Relaxed structures: Ti2Ga

In Ti2Ga, one Ga atom in 9 was replaced by Al, Si or Sn. All runs used one cell of 27 atoms, in which the atoms and the lattice relaxed.

Al substituting for Ga in Ti2Ga (I4/mmm), 1 in 9, relaxed in r2SCAN:
{"group": "I4/mmm", "cell": {"a": 9.555, "c": 9.591}, "sites": [["Al", "2a", 0, 0, 0], ["Ga", "8h", 0.1673, 0.1673, 0.5], ["Ga", "8i", 0, 0.3283, 0], ["Ti", "4e", 0, 0, 0.3367], ["Ti", "16m", 0.1672, 0.1672, 0.1666], ["Ti", "16n", 0, 0.3352, 0.3375]]}

Al substituting for Ga in Ti2Ga (I4/mmm), 1 in 9, relaxed in PBEsol:
{"group": "I4/mmm", "cell": {"a": 9.517, "c": 9.46}, "sites": [["Al", "2a", 0, 0, 0], ["Ga", "8h", 0.1682, 0.1682, 0.5], ["Ga", "8i", 0, 0.3275, 0], ["Ti", "4e", 0, 0, 0.3381], ["Ti", "16m", 0.1668, 0.1668, 0.1679], ["Ti", "16n", 0, 0.3356, 0.3375]]}

Al substituting for Ga in Ti2Ga (I4/mmm), 1 in 9, relaxed in HSE06:
{"group": "I4/mmm", "cell": {"a": 9.492, "c": 9.663}, "sites": [["Al", "2a", 0, 0, 0], ["Ga", "8h", 0.1673, 0.1673, 0.5], ["Ga", "8i", 0, 0.3289, 0], ["Ti", "4e", 0, 0, 0.3361], ["Ti", "16m", 0.167, 0.167, 0.1671], ["Ti", "16n", 0, 0.335, 0.3367]]}

Si substituting for Ga in Ti2Ga (I4/mmm), 1 in 9, relaxed in r2SCAN:
{"group": "I4/mmm", "cell": {"a": 9.614, "c": 9.383}, "sites": [["Ga", "8h", 0.1616, 0.1616, 0.5], ["Ga", "8i", 0, 0.3417, 0], ["Si", "2a", 0, 0, 0], ["Ti", "4e", 0, 0, 0.3254], ["Ti", "16m", 0.1676, 0.1676, 0.158], ["Ti", "16n", 0, 0.3302, 0.3328]]}

Si substituting for Ga in Ti2Ga (I4/mmm), 1 in 9, relaxed in PBEsol:
{"group": "I4/mmm", "cell": {"a": 9.584, "c": 9.235}, "sites": [["Ga", "8h", 0.1609, 0.1609, 0.5], ["Ga", "8i", 0, 0.3419, 0], ["Si", "2a", 0, 0, 0], ["Ti", "4e", 0, 0, 0.3238], ["Ti", "16m", 0.1679, 0.1679, 0.1578], ["Ti", "16n", 0, 0.33, 0.3322]]}

Si substituting for Ga in Ti2Ga (I4/mmm), 1 in 9, relaxed in HSE06:
{"group": "I4/mmm", "cell": {"a": 9.547, "c": 9.465}, "sites": [["Ga", "8h", 0.1618, 0.1618, 0.5], ["Ga", "8i", 0, 0.342, 0], ["Si", "2a", 0, 0, 0], ["Ti", "4e", 0, 0, 0.3252], ["Ti", "16m", 0.1675, 0.1675, 0.1586], ["Ti", "16n", 0, 0.3302, 0.3322]]}

Sn substituting for Ga in Ti2Ga (I4/mmm), 1 in 9, relaxed in r2SCAN:
{"group": "I4/mmm", "cell": {"a": 9.694, "c": 9.427}, "sites": [["Ga", "8h", 0.1617, 0.1617, 0.5], ["Ga", "8i", 0, 0.3376, 0], ["Sn", "2a", 0, 0, 0], ["Ti", "4e", 0, 0, 0.3288], ["Ti", "16m", 0.1716, 0.1716, 0.1631], ["Ti", "16n", 0, 0.3325, 0.3344]]}

Sn substituting for Ga in Ti2Ga (I4/mmm), 1 in 9, relaxed in PBEsol:
{"group": "I4/mmm", "cell": {"a": 9.661, "c": 9.28}, "sites": [["Ga", "8h", 0.1614, 0.1614, 0.5], ["Ga", "8i", 0, 0.3378, 0], ["Sn", "2a", 0, 0, 0], ["Ti", "4e", 0, 0, 0.3283], ["Ti", "16m", 0.1718, 0.1718, 0.1633], ["Ti", "16n", 0, 0.3324, 0.3338]]}

Sn substituting for Ga in Ti2Ga (I4/mmm), 1 in 9, relaxed in HSE06:
{"group": "I4/mmm", "cell": {"a": 9.623, "c": 9.51}, "sites": [["Ga", "8h", 0.1619, 0.1619, 0.5], ["Ga", "8i", 0, 0.3377, 0], ["Sn", "2a", 0, 0, 0], ["Ti", "4e", 0, 0, 0.3282], ["Ti", "16m", 0.1713, 0.1713, 0.1638], ["Ti", "16n", 0, 0.3326, 0.3339]]}
